Pt2MoS6 (C2/m)

This crystal was built from Zr2TaS6 (C2/m) by replacing Zr by Pt, then replacing Ta by Mo.

Our DFT code relaxed the cell in rVV10, with our DFT code's soft PAW datasets, plane waves to 420 eV, Gaussian smearing of 0.1 eV. That geometry also served for r2SCAN+rVV10 (VASP).

Computing times, on virtual CPUs of a shared AMD EPYC server
Method | k-points | One run
rVV10 (our DFT code) | 9×9×4 | 2 min on 1 CPU
r2SCAN+rVV10 (VASP) | 9×9×4 | not given
r2SCAN-L (VASP) | 9×9×4 | not given
HSE06 (our DFT code) | 9×9×4 | 89 s on 16 CPUs
PBEsol+DMFT (w2dynamics) | 10×10×10 | not given
One run is the wall time to compute the 9-atom cell from scratch, at fixed geometry with those k-points, plus any analysis of its bands, orbitals and charges, which differs between methods. DMFT's k-points and times are for primitive cells, which can have fewer atoms, and one run covers its bands and all the iterations of its loop.

A machine-learned potential finds that this structure, once disturbed, distorts and gains at least 49 meV per atom. The formation energy's elemental references include the S8 molecule. The density of states is a broadened average over interpolated bands, and can be 20% or more from the value at the Fermi level itself. Bulk Pt2MoS6 was computed with parallel spins. At its relaxed geometry under rVV10, the lower of two antiparallel starts ends within 15 meV per magnetic atom, so the true order is left open. The geometry comes from the rVV10 functional, which tends to make lattice constants too large, by up to about 3%.

Formation energy (eV/atom): rVV10 gives −0.442
Spin moment per atom (μB): rVV10 gives 0.20, r2SCAN+rVV10 gives 0.22
Volume per atom (Å³): rVV10 gives 20.43
Density of states at E_F (states/eV per atom): rVV10 gives 0.27, r2SCAN+rVV10 gives 0.17

It has no band gap in rVV10, and the states at the Fermi level are mainly Mo d and S p. LDA in the program VASP disagrees on the density of states at E_F, giving 0.53 states/eV per atom. Local-orbital LDA in the program SIESTA disagrees on the density of states at E_F, giving 0.50 states/eV per atom. Dynamical mean-field theory (PBEsol+DMFT in w2dynamics; U = 3.2 eV and J = 0.53 eV on Mo d; a static U of 3 eV on S p) describes the paramagnet at 600 K. Such results depend on U and J, and some true Mott insulators stay metals. The paramagnet is a bad metal, in which d electrons of Mo scatter too strongly to form quasiparticles, so it has no mass enhancement. It has unscreened d moments of up to 1.5 μB.

The crystal is monoclinic (C2/m). Its primitive cell in fractional coordinates:
a, b, c = 3.515, 5.959, 10.065 Å; α, β, γ = 112.97°, 90°, 107.15°
S 0.9943 0.9886 0.7499
S 0.0057 0.0114 0.2501
S 0.6737 0.3474 0.5773
S 0.3263 0.6526 0.4227
S 0.6684 0.3368 0.0903
S 0.3316 0.6632 0.9097
Pt 0.6674 0.3349 0.3338
Pt 0.3326 0.6651 0.6662
Mo 0 0 0